Sc2GeO4 (R-3m)

Sc2GeO4 was modelled from Sc2GeSe4 (R-3m; itself made from GeSb2Te4 by substitution) by replacing Se by O.

The geometry is from r2SCAN+D3(BJ) (our DFT code, 500 eV cutoff) under symmetry constraints. Values from rVV10 (our DFT code) follow a separate relaxation.

Computing times, on virtual CPUs of a shared AMD EPYC server
Method | k-points | One run
r2SCAN+D3(BJ) (our DFT code) | 14×14×14 | 72 s on 1 CPU
r2SCAN+D3(BJ) (VASP) | 14×14×14 | not given
rVV10 (our DFT code) | 14×14×14 | 61 s on 1 CPU
HSE06+D3(BJ) (our DFT code) | 8×8×8 | 44 s on 6 CPUs
HISS+SOC (our DFT code) | 8×8×8 | 2.4 min on 16 CPUs
One run is the wall time to compute the 7-atom cell from scratch, at fixed geometry with those k-points, plus any analysis of its bands, orbitals and charges, which differs between methods.

The density of states is a broadened average over interpolated bands, and can be 20% or more from the value at the Fermi level itself.

Property | Method and value
Formation energy (eV/atom) | r2SCAN+D3(BJ) gives −2.237, rVV10 gives −2.192
Volume per atom (Å³) | r2SCAN+D3(BJ) gives 14.22, rVV10 gives 14.72
Density of states at E_F (states/eV per atom) | r2SCAN+D3(BJ) gives 0.26, rVV10 gives 0.34
Highest phonon at Γ (cm⁻¹) | rVV10 gives 556

It has no band gap in r2SCAN+D3(BJ), and the states at the Fermi level are mainly Sc d.

At 0 K, rVV10 finds a vibration that is very soft or unstable.

The crystal is trigonal (R-3m). Its primitive cell in JSON:
{"lattice_angstrom": [[-3.1451, 0.0, 0.0], [1.5726, -2.7237, 0.0], [1.5726, 0.9079, 11.6171]], "species": ["Sc", "Sc", "Ge", "O", "O", "O", "O"], "fractional": [[0.2431, 0.1215, 0.3646], [0.7569, 0.8785, 0.6354], [0.0, 0.0, 0.0], [0.8702, 0.4351, 0.3053], [0.1298, 0.5649, 0.6947], [0.6166, 0.3083, 0.9249], [0.3834, 0.6917, 0.0751]]}